Cubic YPtSn from first principles

YPtSn was modelled from ThPtSn (F-43m) by replacing Th by Y.

Method
r2SCAN: meta-GGA DFT (our DFT code), gave the structure
PBEsol: plane-wave DFT (our DFT code), relaxed for itself
PET-OMat-S: machine-learned potential, relaxed for itself
LDA: plane-wave DFT (VASP), at the r2SCAN geometry

Computing times, on virtual CPUs of a shared Intel Xeon (Granite Rapids) server
Method | k-points | One run
r2SCAN (our DFT code) | 10×10×10 | 43 s on 1 CPU
r2SCAN (VASP) | 10×10×10 | not given
PBEsol (our DFT code) | 10×10×10 | 36 s on 1 CPU
LDA (VASP) | 10×10×10 | not given
SCAN (VASP) | 10×10×10 | not given
PET-OMat-S | n/a | under 1 s on 1 CPU
One run is the wall time to compute the 3-atom cell from scratch, at fixed geometry with those k-points, plus any analysis of its bands, orbitals and charges, which differs between methods.

The Fermi velocity is from interpolated bands, which at times puts it 10 to 20% too low. The density of states is a broadened average over interpolated bands, and can be 20% or more from the value at the Fermi level itself.

Structure
The crystal is cubic (F-43m). Its primitive cell in JSON:
{"lattice_angstrom": [[0.0, 3.3092, 3.3092], [3.3092, 0.0, 3.3092], [3.3092, 3.3092, 0.0]], "species": ["Sn", "Pt", "Y"], "fractional": [[0.5, 0.5, 0.5], [0.75, 0.75, 0.75], [0.0, 0.0, 0.0]]}

Properties
Property | r2SCAN | PBEsol | PET-OMat-S | LDA
Formation energy (eV/atom) | −1.141 | −1.047 | −1.023 | n/a
Volume per atom (Å³) | 24.16 | 23.59 | 24.58 | n/a
Bulk modulus (GPa) | n/a | 104 | 84 | n/a
Density of states at E_F (states/eV per atom) | 0.96 | 1.08 | n/a | 1.11
Shear modulus (GPa) | n/a | 35 | 15 | n/a
Debye temperature from elasticity (K) | n/a | 225 | 149 | n/a
Highest phonon at Γ (cm⁻¹) | n/a | 175 | 153 | n/a
Mean Fermi velocity (10⁵ m/s) | 3.4 | 2.9 | n/a | 2.8

It has no band gap in r2SCAN.

Stability
At 0 K, PBEsol finds no imaginary vibration at the zone centre.